Relaxed structures: CuHg2BSe4

In CuHg2BSe4, one B atom in 5 was replaced by Al, Zn or Ga. All runs used one cell of 40 atoms, in which the atoms and the lattice relaxed.

CuHg2BSe4 (I-4), relaxed in N12 (VASP):
{"group": "I-4", "cell": {"a": 5.749, "c": 10.813}, "sites": [["B", "2c", 0, 0.5, 0.25], ["Cu", "2a", 0, 0, 0], ["Hg", "2b", 0, 0, 0.5], ["Hg", "2d", 0, 0.5, 0.75], ["Se", "8g", 0.183, 0.7223, 0.1348]]}

CuHg2BSe4 (I-4), relaxed in r2SCAN+D4 (our DFT code):
{"group": "I-4", "cell": {"a": 5.754, "c": 10.708}, "sites": [["B", "2c", 0, 0.5, 0.25], ["Cu", "2a", 0, 0, 0], ["Hg", "2b", 0, 0, 0.5], ["Hg", "2d", 0, 0.5, 0.75], ["Se", "8g", 0.1838, 0.7236, 0.1343]]}

CuHg2BSe4 (I-4), relaxed in HSE06 (our DFT code):
{"group": "I-4", "cell": {"a": 5.737, "c": 10.935}, "sites": [["B", "2c", 0, 0.5, 0.25], ["Cu", "2a", 0, 0, 0], ["Hg", "2b", 0, 0, 0.5], ["Hg", "2d", 0, 0.5, 0.75], ["Se", "8g", 0.187, 0.721, 0.1359]]}

CuHg2BSe4 (I-4), relaxed in HISS+SOC (our DFT code):
{"group": "I-4", "cell": {"a": 5.679, "c": 10.925}, "sites": [["B", "2c", 0, 0.5, 0.25], ["Cu", "2a", 0, 0, 0], ["Hg", "2b", 0, 0, 0.5], ["Hg", "2d", 0, 0.5, 0.75], ["Se", "8g", 0.1898, 0.7206, 0.1362]]}

Al substituting for B in CuHg2BSe4 (I-4), 1 in 5, relaxed in r2SCAN (our DFT code):
{"group": "I-4", "cell": {"a": 12.96, "c": 10.944}, "sites": [["Al", "2a", 0, 0, 0], ["B", "8g", 0.1028, 0.6984, 0.4978], ["Cu", "2c", 0, 0.5, 0.25], ["Cu", "8g", 0.1022, 0.2067, 0.741], ["Hg", "2b", 0, 0, 0.5], ["Hg", "2d", 0, 0.5, 0.75], ["Hg", "8g", 0.0984, 0.6971, 0.0003], ["Hg", "8g", 0.1004, 0.2051, 0.262], ["Se", "8g", 0.0236, 0.3328, 0.6099], ["Se", "8g", 0.0345, 0.8587, 0.8669], ["Se", "8g", 0.0736, 0.3696, 0.1189], ["Se", "8g", 0.0738, 0.8257, 0.3861], ["Se", "8g", 0.2257, 0.271, 0.8878]]}

Al substituting for B in CuHg2BSe4 (I-4), 1 in 5, relaxed in PBEsol (our DFT code):
{"group": "I-4", "cell": {"a": 12.846, "c": 10.888}, "sites": [["Al", "2a", 0, 0, 0], ["B", "8g", 0.103, 0.6983, 0.4978], ["Cu", "2c", 0, 0.5, 0.25], ["Cu", "8g", 0.1026, 0.2073, 0.7401], ["Hg", "2b", 0, 0, 0.5], ["Hg", "2d", 0, 0.5, 0.75], ["Hg", "8g", 0.0985, 0.6972, 0.0016], ["Hg", "8g", 0.1001, 0.2042, 0.2613], ["Se", "8g", 0.024, 0.3332, 0.6098], ["Se", "8g", 0.0339, 0.8571, 0.8658], ["Se", "8g", 0.0733, 0.3695, 0.1197], ["Se", "8g", 0.074, 0.8261, 0.3859], ["Se", "8g", 0.2257, 0.2705, 0.8871]]}

Al substituting for B in CuHg2BSe4 (I-4), 1 in 5, relaxed in N12 (VASP):
{"group": "I-4", "cell": {"a": 12.903, "c": 10.986}, "sites": [["Al", "2a", 0, 0, 0], ["B", "8g", 0.1026, 0.6985, 0.498], ["Cu", "2c", 0, 0.5, 0.25], ["Cu", "8g", 0.1022, 0.2061, 0.7412], ["Hg", "2b", 0, 0, 0.5], ["Hg", "2d", 0, 0.5, 0.75], ["Hg", "8g", 0.0988, 0.6969, 0.0004], ["Hg", "8g", 0.1006, 0.2045, 0.2599], ["Se", "8g", 0.0231, 0.3325, 0.61], ["Se", "8g", 0.0337, 0.8589, 0.8678], ["Se", "8g", 0.0733, 0.825, 0.3863], ["Se", "8g", 0.0741, 0.3699, 0.1181], ["Se", "8g", 0.226, 0.2717, 0.8881]]}

Al substituting for B in CuHg2BSe4 (I-4), 1 in 5, relaxed in r2SCAN+D4 (our DFT code):
{"group": "I-4", "cell": {"a": 12.912, "c": 10.887}, "sites": [["Al", "2a", 0, 0, 0], ["B", "8g", 0.1029, 0.6983, 0.4978], ["Cu", "2c", 0, 0.5, 0.25], ["Cu", "8g", 0.1022, 0.207, 0.7407], ["Hg", "2b", 0, 0, 0.5], ["Hg", "2d", 0, 0.5, 0.75], ["Hg", "8g", 0.0983, 0.6972, 0.0008], ["Hg", "8g", 0.1002, 0.2049, 0.2624], ["Se", "8g", 0.0237, 0.333, 0.6098], ["Se", "8g", 0.0345, 0.8586, 0.8667], ["Se", "8g", 0.0736, 0.3696, 0.1193], ["Se", "8g", 0.074, 0.8259, 0.386], ["Se", "8g", 0.2256, 0.2708, 0.8877]]}

Al substituting for B in CuHg2BSe4 (I-4), 1 in 5, relaxed in HSE06 (our DFT code):
{"group": "I-4", "cell": {"a": 12.888, "c": 11.102}, "sites": [["Al", "2a", 0, 0, 0], ["B", "8g", 0.1028, 0.6988, 0.498], ["Cu", "2c", 0, 0.5, 0.25], ["Cu", "8g", 0.1029, 0.206, 0.7414], ["Hg", "2b", 0, 0, 0.5], ["Hg", "2d", 0, 0.5, 0.75], ["Hg", "8g", 0.0984, 0.6959, 0.9988], ["Hg", "8g", 0.1011, 0.2052, 0.2602], ["Se", "8g", 0.0225, 0.3339, 0.6098], ["Se", "8g", 0.036, 0.8584, 0.8684], ["Se", "8g", 0.071, 0.8252, 0.3874], ["Se", "8g", 0.074, 0.3681, 0.1167], ["Se", "8g", 0.228, 0.2707, 0.89]]}

Al substituting for B in CuHg2BSe4 (I-4), 1 in 5, relaxed in HISS+SOC (our DFT code):
{"group": "I-4", "cell": {"a": 12.763, "c": 11.082}, "sites": [["Al", "2a", 0, 0, 0], ["B", "8g", 0.1029, 0.699, 0.4981], ["Cu", "2c", 0, 0.5, 0.25], ["Cu", "8g", 0.103, 0.2056, 0.7418], ["Hg", "2b", 0, 0, 0.5], ["Hg", "2d", 0, 0.5, 0.75], ["Hg", "8g", 0.0985, 0.6952, 0.9989], ["Hg", "8g", 0.1011, 0.2051, 0.2594], ["Se", "8g", 0.0226, 0.3347, 0.61], ["Se", "8g", 0.0373, 0.8578, 0.8693], ["Se", "8g", 0.0697, 0.8258, 0.3877], ["Se", "8g", 0.0738, 0.3671, 0.1163], ["Se", "8g", 0.2293, 0.2701, 0.8904]]}

Zn substituting for B in CuHg2BSe4 (I-4), 1 in 5, relaxed in r2SCAN (our DFT code):
{"group": "I-4", "cell": {"a": 12.954, "c": 10.947}, "sites": [["B", "8g", 0.1036, 0.6978, 0.4968], ["Cu", "2c", 0, 0.5, 0.25], ["Cu", "8g", 0.1017, 0.2083, 0.7405], ["Hg", "2b", 0, 0, 0.5], ["Hg", "2d", 0, 0.5, 0.75], ["Hg", "8g", 0.0965, 0.6994, 0.9947], ["Hg", "8g", 0.1019, 0.2023, 0.2602], ["Se", "8g", 0.0235, 0.3339, 0.6081], ["Se", "8g", 0.0335, 0.8572, 0.864], ["Se", "8g", 0.0731, 0.3689, 0.1201], ["Se", "8g", 0.0739, 0.8255, 0.3855], ["Se", "8g", 0.2254, 0.2699, 0.8893], ["Zn", "2a", 0, 0, 0]]}

Zn substituting for B in CuHg2BSe4 (I-4), 1 in 5, relaxed in PBEsol (our DFT code):
{"group": "I-4", "cell": {"a": 12.836, "c": 10.886}, "sites": [["B", "8g", 0.1038, 0.6977, 0.4968], ["Cu", "2c", 0, 0.5, 0.25], ["Cu", "8g", 0.102, 0.2085, 0.7397], ["Hg", "2b", 0, 0, 0.5], ["Hg", "2d", 0, 0.5, 0.75], ["Hg", "8g", 0.0967, 0.6994, 0.9959], ["Hg", "8g", 0.1017, 0.2019, 0.2603], ["Se", "8g", 0.0238, 0.3341, 0.6083], ["Se", "8g", 0.033, 0.8566, 0.8635], ["Se", "8g", 0.0726, 0.3687, 0.1207], ["Se", "8g", 0.074, 0.8259, 0.3853], ["Se", "8g", 0.2252, 0.2692, 0.8887], ["Zn", "2a", 0, 0, 0]]}

Zn substituting for B in CuHg2BSe4 (I-4), 1 in 5, relaxed in N12 (VASP):
{"group": "I-4", "cell": {"a": 12.896, "c": 10.991}, "sites": [["B", "8g", 0.1036, 0.6979, 0.4968], ["Cu", "2c", 0, 0.5, 0.25], ["Cu", "8g", 0.1015, 0.2077, 0.7406], ["Hg", "2b", 0, 0, 0.5], ["Hg", "2d", 0, 0.5, 0.75], ["Hg", "8g", 0.0969, 0.6988, 0.9948], ["Hg", "8g", 0.1024, 0.2023, 0.2592], ["Se", "8g", 0.0228, 0.3335, 0.6083], ["Se", "8g", 0.0333, 0.8569, 0.8645], ["Se", "8g", 0.0735, 0.8248, 0.3857], ["Se", "8g", 0.0736, 0.3691, 0.1193], ["Se", "8g", 0.2253, 0.2703, 0.8899], ["Zn", "2a", 0, 0, 0]]}

Zn substituting for B in CuHg2BSe4 (I-4), 1 in 5, relaxed in r2SCAN+D4 (our DFT code):
{"group": "I-4", "cell": {"a": 12.905, "c": 10.89}, "sites": [["B", "8g", 0.1037, 0.6977, 0.4968], ["Cu", "2c", 0, 0.5, 0.25], ["Cu", "8g", 0.1018, 0.2087, 0.7402], ["Hg", "2b", 0, 0, 0.5], ["Hg", "2d", 0, 0.5, 0.75], ["Hg", "8g", 0.0964, 0.6997, 0.9954], ["Hg", "8g", 0.1016, 0.2021, 0.2606], ["Se", "8g", 0.0237, 0.3341, 0.6079], ["Se", "8g", 0.0333, 0.8572, 0.8638], ["Se", "8g", 0.073, 0.3688, 0.1205], ["Se", "8g", 0.0741, 0.8257, 0.3855], ["Se", "8g", 0.2253, 0.2698, 0.8891], ["Zn", "2a", 0, 0, 0]]}

Zn substituting for B in CuHg2BSe4 (I-4), 1 in 5, relaxed in HSE06 (our DFT code):
{"group": "I-4", "cell": {"a": 12.872, "c": 11.128}, "sites": [["B", "8g", 0.1037, 0.698, 0.497], ["Cu", "2c", 0, 0.5, 0.25], ["Cu", "8g", 0.1024, 0.2076, 0.7405], ["Hg", "2b", 0, 0, 0.5], ["Hg", "2d", 0, 0.5, 0.75], ["Hg", "8g", 0.0964, 0.6981, 0.994], ["Hg", "8g", 0.1029, 0.2027, 0.2592], ["Se", "8g", 0.0223, 0.335, 0.608], ["Se", "8g", 0.0352, 0.8561, 0.8648], ["Se", "8g", 0.0713, 0.825, 0.387], ["Se", "8g", 0.0734, 0.3674, 0.118], ["Se", "8g", 0.2272, 0.2695, 0.8916], ["Zn", "2a", 0, 0, 0]]}

Ga substituting for B in CuHg2BSe4 (I-4), 1 in 5, relaxed in r2SCAN (our DFT code):
{"group": "I-4", "cell": {"a": 12.967, "c": 10.948}, "sites": [["B", "8g", 0.1031, 0.6983, 0.498], ["Cu", "2c", 0, 0.5, 0.25], ["Cu", "8g", 0.1025, 0.2067, 0.7405], ["Ga", "2a", 0, 0, 0], ["Hg", "2b", 0, 0, 0.5], ["Hg", "2d", 0, 0.5, 0.75], ["Hg", "8g", 0.0982, 0.6972, 0.9993], ["Hg", "8g", 0.1003, 0.2054, 0.2619], ["Se", "8g", 0.0233, 0.3329, 0.6101], ["Se", "8g", 0.0346, 0.8579, 0.8651], ["Se", "8g", 0.0734, 0.3697, 0.1187], ["Se", "8g", 0.0737, 0.8255, 0.3864], ["Se", "8g", 0.2257, 0.2706, 0.8881]]}

Ga substituting for B in CuHg2BSe4 (I-4), 1 in 5, relaxed in PBEsol (our DFT code):
{"group": "I-4", "cell": {"a": 12.851, "c": 10.89}, "sites": [["B", "8g", 0.1033, 0.6982, 0.498], ["Cu", "2c", 0, 0.5, 0.25], ["Cu", "8g", 0.1029, 0.2071, 0.7398], ["Ga", "2a", 0, 0, 0], ["Hg", "2b", 0, 0, 0.5], ["Hg", "2d", 0, 0.5, 0.75], ["Hg", "8g", 0.0982, 0.6972, 0.0001], ["Hg", "8g", 0.1002, 0.2048, 0.2615], ["Se", "8g", 0.0236, 0.3331, 0.6102], ["Se", "8g", 0.0342, 0.8565, 0.864], ["Se", "8g", 0.073, 0.3696, 0.1194], ["Se", "8g", 0.0738, 0.8259, 0.3862], ["Se", "8g", 0.2257, 0.2698, 0.8876]]}

Ga substituting for B in CuHg2BSe4 (I-4), 1 in 5, relaxed in N12 (VASP):
{"group": "I-4", "cell": {"a": 12.911, "c": 10.993}, "sites": [["B", "8g", 0.103, 0.6984, 0.498], ["Cu", "2c", 0, 0.5, 0.25], ["Cu", "8g", 0.1026, 0.2061, 0.7406], ["Ga", "2a", 0, 0, 0], ["Hg", "2b", 0, 0, 0.5], ["Hg", "2d", 0, 0.5, 0.75], ["Hg", "8g", 0.0985, 0.6966, 0.9992], ["Hg", "8g", 0.1008, 0.205, 0.2603], ["Se", "8g", 0.0226, 0.3325, 0.6102], ["Se", "8g", 0.0342, 0.8575, 0.8657], ["Se", "8g", 0.0732, 0.8247, 0.3866], ["Se", "8g", 0.0739, 0.3699, 0.118], ["Se", "8g", 0.2259, 0.271, 0.8886]]}

Ga substituting for B in CuHg2BSe4 (I-4), 1 in 5, relaxed in r2SCAN+D4 (our DFT code):
{"group": "I-4", "cell": {"a": 12.916, "c": 10.89}, "sites": [["B", "8g", 0.1031, 0.6983, 0.4979], ["Cu", "2c", 0, 0.5, 0.25], ["Cu", "8g", 0.1025, 0.2069, 0.7403], ["Ga", "2a", 0, 0, 0], ["Hg", "2b", 0, 0, 0.5], ["Hg", "2d", 0, 0.5, 0.75], ["Hg", "8g", 0.098, 0.6974, 0.9996], ["Hg", "8g", 0.1002, 0.2055, 0.2624], ["Se", "8g", 0.0235, 0.333, 0.61], ["Se", "8g", 0.0347, 0.8578, 0.8648], ["Se", "8g", 0.0734, 0.3697, 0.119], ["Se", "8g", 0.0739, 0.8257, 0.3863], ["Se", "8g", 0.2255, 0.2703, 0.888]]}

Ga substituting for B in CuHg2BSe4 (I-4), 1 in 5, relaxed in HSE06 (our DFT code):
{"group": "I-4", "cell": {"a": 12.89, "c": 11.107}, "sites": [["B", "8g", 0.1031, 0.6987, 0.4981], ["Cu", "2c", 0, 0.5, 0.25], ["Cu", "8g", 0.1032, 0.2057, 0.741], ["Ga", "2a", 0, 0, 0], ["Hg", "2b", 0, 0, 0.5], ["Hg", "2d", 0, 0.5, 0.75], ["Hg", "8g", 0.0982, 0.6958, 0.9976], ["Hg", "8g", 0.1012, 0.2059, 0.2606], ["Se", "8g", 0.0221, 0.3339, 0.61], ["Se", "8g", 0.0365, 0.8576, 0.8667], ["Se", "8g", 0.0709, 0.825, 0.3876], ["Se", "8g", 0.0738, 0.3681, 0.1165], ["Se", "8g", 0.2279, 0.2702, 0.8904]]}

Ga substituting for B in CuHg2BSe4 (I-4), 1 in 5, relaxed in HISS+SOC (our DFT code):
{"group": "I-4", "cell": {"a": 12.767, "c": 11.084}, "sites": [["B", "8g", 0.1031, 0.699, 0.4983], ["Cu", "2c", 0, 0.5, 0.25], ["Cu", "8g", 0.1034, 0.2053, 0.7416], ["Ga", "2a", 0, 0, 0], ["Hg", "2b", 0, 0, 0.5], ["Hg", "2d", 0, 0.5, 0.75], ["Hg", "8g", 0.0984, 0.6951, 0.998], ["Hg", "8g", 0.1011, 0.2055, 0.2592], ["Se", "8g", 0.0223, 0.3346, 0.6104], ["Se", "8g", 0.0373, 0.8572, 0.8681], ["Se", "8g", 0.0695, 0.8257, 0.3878], ["Se", "8g", 0.0736, 0.3672, 0.116], ["Se", "8g", 0.2294, 0.2698, 0.8906]]}
